Relaxed structures: CoN

Hydrostatic pressure was applied to CoN. The atoms and the lattice relaxed at each pressure.

CoN (F-43m), relaxed in AM05 (VASP):
{"group": "F-43m", "cell": {"a": 4.192}, "sites": [["Co", "4a", 0, 0, 0], ["N", "4c", 0.25, 0.25, 0.25]]}

CoN (F-43m), relaxed in vdW-DF (SIESTA):
{"group": "F-43m", "cell": {"a": 4.32}, "sites": [["Co", "4a", 0, 0, 0], ["N", "4d", 0.25, 0.25, 0.75]]}

CoN (F-43m), at 3 GPa, relaxed in r2SCAN (our DFT code):
{"group": "F-43m", "cell": {"a": 4.199}, "sites": [["Co", "4a", 0, 0, 0], ["N", "4d", 0.25, 0.25, 0.75]]}

CoN (F-43m), at 3 GPa, relaxed in PBEsol (our DFT code):
{"group": "F-43m", "cell": {"a": 4.183}, "sites": [["Co", "4a", 0, 0, 0], ["N", "4c", 0.25, 0.25, 0.25]]}

CoN (F-43m), at 3 GPa, relaxed in AM05 (VASP):
{"group": "F-43m", "cell": {"a": 4.177}, "sites": [["Co", "4a", 0, 0, 0], ["N", "4d", 0.25, 0.25, 0.75]]}

CoN (F-43m), at 3 GPa, relaxed in rSCAN (VASP):
{"group": "F-43m", "cell": {"a": 4.201}, "sites": [["Co", "4a", 0, 0, 0], ["N", "4d", 0.25, 0.25, 0.75]]}

CoN (F-43m), at 3 GPa, relaxed in HISS (our DFT code):
{"group": "F-43m", "cell": {"a": 4.163}, "sites": [["Co", "4a", 0, 0, 0], ["N", "4d", 0.25, 0.25, 0.75]]}

CoN (F-43m), at 3 GPa, relaxed in HSE06 (our DFT code):
{"group": "F-43m", "cell": {"a": 4.18}, "sites": [["Co", "4a", 0, 0, 0], ["N", "4d", 0.25, 0.25, 0.75]]}

CoN (F-43m), at 3 GPa, relaxed in vdW-DF (SIESTA):
{"group": "F-43m", "cell": {"a": 4.301}, "sites": [["Co", "4a", 0, 0, 0], ["N", "4c", 0.25, 0.25, 0.25]]}

CoN (F-43m), at 6 GPa, relaxed in r2SCAN (our DFT code):
{"group": "F-43m", "cell": {"a": 4.185}, "sites": [["Co", "4a", 0, 0, 0], ["N", "4c", 0.25, 0.25, 0.25]]}

CoN (F-43m), at 6 GPa, relaxed in PBEsol (our DFT code):
{"group": "F-43m", "cell": {"a": 4.168}, "sites": [["Co", "4a", 0, 0, 0], ["N", "4c", 0.25, 0.25, 0.25]]}

CoN (F-43m), at 6 GPa, relaxed in AM05 (VASP):
{"group": "F-43m", "cell": {"a": 4.163}, "sites": [["Co", "4a", 0, 0, 0], ["N", "4c", 0.25, 0.25, 0.25]]}

CoN (F-43m), at 6 GPa, relaxed in rSCAN (VASP):
{"group": "F-43m", "cell": {"a": 4.187}, "sites": [["Co", "4a", 0, 0, 0], ["N", "4d", 0.25, 0.25, 0.75]]}

CoN (F-43m), at 6 GPa, relaxed in HISS (our DFT code):
{"group": "F-43m", "cell": {"a": 4.15}, "sites": [["Co", "4a", 0, 0, 0], ["N", "4c", 0.25, 0.25, 0.25]]}

CoN (F-43m), at 6 GPa, relaxed in HSE06 (our DFT code):
{"group": "F-43m", "cell": {"a": 4.166}, "sites": [["Co", "4a", 0, 0, 0], ["N", "4c", 0.25, 0.25, 0.25]]}

CoN (F-43m), at 6 GPa, relaxed in vdW-DF (SIESTA):
{"group": "F-43m", "cell": {"a": 4.283}, "sites": [["Co", "4a", 0, 0, 0], ["N", "4c", 0.25, 0.25, 0.25]]}

CoN (F-43m), at 9 GPa, relaxed in r2SCAN (our DFT code):
{"group": "F-43m", "cell": {"a": 4.171}, "sites": [["Co", "4a", 0, 0, 0], ["N", "4d", 0.25, 0.25, 0.75]]}

CoN (F-43m), at 9 GPa, relaxed in PBEsol (our DFT code):
{"group": "F-43m", "cell": {"a": 4.155}, "sites": [["Co", "4a", 0, 0, 0], ["N", "4c", 0.25, 0.25, 0.25]]}

CoN (F-43m), at 9 GPa, relaxed in AM05 (VASP):
{"group": "F-43m", "cell": {"a": 4.15}, "sites": [["Co", "4a", 0, 0, 0], ["N", "4d", 0.25, 0.25, 0.75]]}

CoN (F-43m), at 9 GPa, relaxed in rSCAN (VASP):
{"group": "F-43m", "cell": {"a": 4.173}, "sites": [["Co", "4a", 0, 0, 0], ["N", "4d", 0.25, 0.25, 0.75]]}

CoN (F-43m), at 9 GPa, relaxed in HISS (our DFT code):
{"group": "F-43m", "cell": {"a": 4.137}, "sites": [["Co", "4a", 0, 0, 0], ["N", "4c", 0.25, 0.25, 0.25]]}

CoN (F-43m), at 9 GPa, relaxed in HSE06 (our DFT code):
{"group": "F-43m", "cell": {"a": 4.152}, "sites": [["Co", "4a", 0, 0, 0], ["N", "4c", 0.25, 0.25, 0.25]]}

CoN (F-43m), at 9 GPa, relaxed in vdW-DF (SIESTA):
{"group": "F-43m", "cell": {"a": 4.267}, "sites": [["Co", "4a", 0, 0, 0], ["N", "4c", 0.25, 0.25, 0.25]]}

CoN (F-43m), at 12 GPa, relaxed in r2SCAN (our DFT code):
{"group": "F-43m", "cell": {"a": 4.158}, "sites": [["Co", "4a", 0, 0, 0], ["N", "4d", 0.25, 0.25, 0.75]]}

CoN (F-43m), at 12 GPa, relaxed in PBEsol (our DFT code):
{"group": "F-43m", "cell": {"a": 4.142}, "sites": [["Co", "4a", 0, 0, 0], ["N", "4d", 0.25, 0.25, 0.75]]}

CoN (F-43m), at 12 GPa, relaxed in AM05 (VASP):
{"group": "F-43m", "cell": {"a": 4.137}, "sites": [["Co", "4a", 0, 0, 0], ["N", "4d", 0.25, 0.25, 0.75]]}

CoN (F-43m), at 12 GPa, relaxed in rSCAN (VASP):
{"group": "F-43m", "cell": {"a": 4.16}, "sites": [["Co", "4a", 0, 0, 0], ["N", "4c", 0.25, 0.25, 0.25]]}

CoN (F-43m), at 12 GPa, relaxed in HISS (our DFT code):
{"group": "F-43m", "cell": {"a": 4.125}, "sites": [["Co", "4a", 0, 0, 0], ["N", "4d", 0.25, 0.25, 0.75]]}

CoN (F-43m), at 12 GPa, relaxed in HSE06 (our DFT code):
{"group": "F-43m", "cell": {"a": 4.139}, "sites": [["Co", "4a", 0, 0, 0], ["N", "4d", 0.25, 0.25, 0.75]]}

CoN (F-43m), at 12 GPa, relaxed in vdW-DF (SIESTA):
{"group": "F-43m", "cell": {"a": 4.251}, "sites": [["Co", "4a", 0, 0, 0], ["N", "4c", 0.25, 0.25, 0.25]]}
